Relaxed structures: In3PAs2

In In3PAs2, every In atom was replaced by Al or Ga. Each began in the structure of In3PAs2, and the atoms and the lattice relaxed within its symmetry.

Ga3PAs2 (P3m1), held on the lattice of In3PAs2, relaxed in PBE (VASP):
{"group": "P3m1", "cell": {"a": 4.323, "c": 10.594}, "sites": [["As", "1b", "1/3", "2/3", 0.3294], ["As", "1c", "2/3", "1/3", 0.6692], ["Ga", "1a", 0, 0, 0.2427], ["Ga", "1b", "1/3", "2/3", 0.5832], ["Ga", "1c", "2/3", "1/3", 0.9234], ["P", "1a", 0, 0, 0.002]]}
